Computed properties of Pt3Ni5Ge3Si5 (Cm)

The starting structure is that of NiSi (Pnma), with 3/8 of the Si replaced by Ge and 3/8 of the Ni replaced by Pt in one ordered arrangement.

Structure relaxed by r2SCAN in our DFT code. Relaxed separately: the hybrid HSE06 (our DFT code) and PBEsol (VASP).

Computing times, on virtual CPUs of a shared Intel Xeon server
Method | k-points | One run
r2SCAN (our DFT code) | 6×6×6 | 2.9 min on 16 CPUs
r2SCAN (VASP) | 6×6×6 | not given
PBEsol (VASP) | 6×6×6 | not given
mBEEF (VASP) | 6×6×6 | not given
r2SCAN+rVV10 (our DFT code) | 6×6×6 | 6.2 min on 4 CPUs
HISS (our DFT code) | 6×6×6 | 30 min on 16 CPUs
HSE06 (our DFT code) | 6×6×6 | 19 min on 16 CPUs
One run is the wall time to compute the 16-atom cell from scratch, at fixed geometry with those k-points, plus any analysis of its bands, orbitals and charges, which differs between methods.

The properties listed below are for a state with no moment on Ni. HSE06 tends to make a metal's bands too wide and its moments too large, so a GGA is often nearer to measurement. The density of states is a broadened average over interpolated bands, and can be 20% or more from the value at the Fermi level itself.

The crystal is monoclinic (Cm). Its primitive cell in POSCAR format:
Pt3Ni5Ge3Si5
1.0
-5.3498 3.4761 0.0113
-5.3498 -3.4761 0.0113
5.3375 0 5.8695
Si Ni Ge Pt
5 5 3 3
Direct
0.2591 0.7504 0.588
0.3187 0.3187 0.0845
0.2538 0.2538 0.4207
0.7504 0.2591 0.588
0.8098 0.8098 0.0682
0.7112 0.7112 0.6937
0.9815 0.4711 0.1948
0.033 0.033 0.8067
0.4711 0.9815 0.1948
0.5268 0.5268 0.8018
0.7512 0.7512 0.4267
0.6954 0.1669 0.9115
0.1669 0.6954 0.9115
0.2715 0.7779 0.306
0.7779 0.2715 0.306
0.2217 0.2217 0.6971

Property | Method and value
Formation energy (eV/atom) | r2SCAN gives −0.471, HSE06 gives −0.555, PBEsol gives −0.558
Volume per atom (Å³) | r2SCAN gives 13.67, HSE06 gives 13.54, PBEsol gives 13.52
Density of states within 0.4 eV of E_F (states/eV per atom) | r2SCAN gives 0.30, HSE06 gives 0.23, PBEsol gives 0.31

It has no band gap in r2SCAN. It has none in HISS or HSE06 either.

At 0 K, the machine-learned potential PET-OMat-S finds no imaginary vibration in a supercell of 64 atoms.